Computed properties of Ir2NiGe4 (C2/m)

The starting structure is a calculated one from the Alexandria database (agm003462640).

The geometry is from r2SCAN (our DFT code, 500 eV cutoff) under symmetry constraints. Single-point runs followed with the hybrid HSE06 (our DFT code). Values from PBEsol (our DFT code) and the machine-learned potential MACE-MPA-0 follow a separate relaxation.

Computing times, on virtual CPUs of a shared AMD EPYC server
Method | k-points | One run
r2SCAN (our DFT code) | 12×12×7 | 1.8 min on 2 CPUs
r2SCAN (GPAW) | 12×12×7 | not given
PBEsol (our DFT code) | 12×12×7 | 2 min on 1 CPU
r2SCAN+rVV10 (our DFT code) | 12×12×7 | 2.2 min on 6 CPUs
HSE06 (our DFT code) | 11×11×7 | 65 s on 16 CPUs
HISS (our DFT code) | 11×11×7 | 65 s on 16 CPUs
MACE-MPA-0 | n/a | under 1 s on 1 CPU
PBEsol+DMFT (w2dynamics) | 10×10×6 | not given
One run is the wall time to compute the 7-atom cell from scratch, at fixed geometry with those k-points, plus any analysis of its bands, orbitals and charges, which differs between methods. DMFT's k-points and times are for primitive cells, which can have fewer atoms, and one run covers its bands and all the iterations of its loop.

The properties listed below are for a state with no moment on Ni. HSE06 tends to make a metal's bands too wide and its moments too large, so a GGA is often nearer to measurement. The density of states is a broadened average over interpolated bands, and can be 20% or more from the value at the Fermi level itself.

data_Ir2NiGe4
_symmetry_space_group_name_H-M 'C2/m'
_symmetry_Int_Tables_number 12
_cell_length_a 11.646
_cell_length_b 3.585
_cell_length_c 6.158
_cell_angle_alpha 90
_cell_angle_beta 115.54
_cell_angle_gamma 90
loop_
_atom_site_label
_atom_site_fract_x
_atom_site_fract_y
_atom_site_fract_z
Ni1 0 0 0
Ge1 0.8445 0 0.1535
Ge2 0.5911 0 0.2792
Ir1 0.2545 0 0.3069

Formation energy (eV/atom): r2SCAN gives −0.240, PBEsol gives −0.272, MACE-MPA-0 gives −0.250
Volume per atom (Å³): r2SCAN gives 16.57, PBEsol gives 16.33, MACE-MPA-0 gives 16.98
Bulk modulus (GPa): PBEsol gives 128, MACE-MPA-0 gives 101
Density of states at E_F (states/eV per atom): r2SCAN gives 0.32, HSE06 gives 0.24, PBEsol gives 0.36
Shear modulus (GPa): PBEsol gives 54, MACE-MPA-0 gives 43
Debye temperature from elasticity (K): PBEsol gives 295, MACE-MPA-0 gives 266
Highest phonon at Γ (cm⁻¹): PBEsol gives 285, MACE-MPA-0 gives 245

It has no band gap in r2SCAN. It has none in HSE06 or HISS either. Dynamical mean-field theory (PBEsol+DMFT in w2dynamics; U = 8.5 eV and J = 0.93 eV on Ni d) describes the paramagnet at 600 K. Such results depend on U and J. The paramagnet is a Fermi liquid. It has a mass enhancement of 1.0 and no large unscreened d moment.

At 0 K, PBEsol finds no imaginary vibration at the zone centre.